Trigonal BaAl2SnO6 from first principles

BaAl2SnO6 was modelled from CdAl2SnO6 (P-3m1; itself made from InGaO3 by substitution) by replacing Cd by Ba.

r2SCAN+D3(BJ): meta-GGA DFT (our DFT code), gave the structure
HSE06+D3(BJ): hybrid DFT (our DFT code), at the r2SCAN+D3(BJ) geometry
rVV10: plane-wave DFT (our DFT code), relaxed for itself

Computing times, on virtual CPUs of a shared AMD EPYC server
Method | k-points | One run
r2SCAN+D3(BJ) (our DFT code) | 9×9×2 | 22 s on 1 CPU
r2SCAN+D3(BJ) (VASP) | 9×9×2 | not given
rVV10 (our DFT code) | 9×9×2 | 15 s on 1 CPU
r2SCAN+rVV10 (VASP) | 9×9×2 | not given
HSE06+D3(BJ) (our DFT code) | 7×7×2 | 37 s on 2 CPUs
HSEsol (VASP) | 5×5×1 | not given
One run is the wall time to compute the 10-atom cell from scratch, at fixed geometry with those k-points, plus any analysis of its bands, orbitals and charges, which differs between methods. Semilocal runs correct the energies, forces and stresses of HSE06+D3(BJ) (our DFT code) for a coarse k-mesh, and a single run's time leaves them out.

The cell's proportions changed by 31% as it relaxed. A machine-learned potential finds that this structure, once disturbed, distorts and gains at least 153 meV per atom. The HSE06+D3(BJ) k-mesh is coarse, which can put its gap about 0.1 eV off.

Band gap (eV): r2SCAN+D3(BJ) gives 1.81, HSE06+D3(BJ) gives 2.69, rVV10 gives 0.96
Formation energy (eV/atom): r2SCAN+D3(BJ) gives −2.515, rVV10 gives −2.445
Volume per atom (Å³): r2SCAN+D3(BJ) gives 12.64, rVV10 gives 13.31
Harmonic-mean electron mass (m_e): r2SCAN+D3(BJ) gives 0.450, HSE06+D3(BJ) gives 0.443, rVV10 gives 0.389
Harmonic-mean hole mass (m_e): r2SCAN+D3(BJ) gives 2.93, HSE06+D3(BJ) gives 2.77, rVV10 gives 3.13
Highest TO phonon at Γ (cm⁻¹): rVV10 gives 933

In r2SCAN+D3(BJ) the gap is indirect; the valence edge is mainly O p; the conduction edge is mainly Sn s, O s and O p. LDA in the program VASP has no result, as it relaxes the parent to another structure.

At 0 K, rVV10 finds it unstable against strain.

The crystal is trigonal (P-3m1). Its primitive cell in extended XYZ format, in Å:
10
Lattice="3.5299 0 0 -1.765 3.057 0 0 0 11.7145" pbc="T T T"
O 0 2.038 4.263
O 1.765 1.019 10.985
O 1.765 1.019 7.451
O 0 2.038 0.729
O 0 0 2.224
O 0 0 9.49
Al 1.765 1.019 9.137
Al 0 2.038 2.578
Ba 0 0 5.857
Sn 0 0 0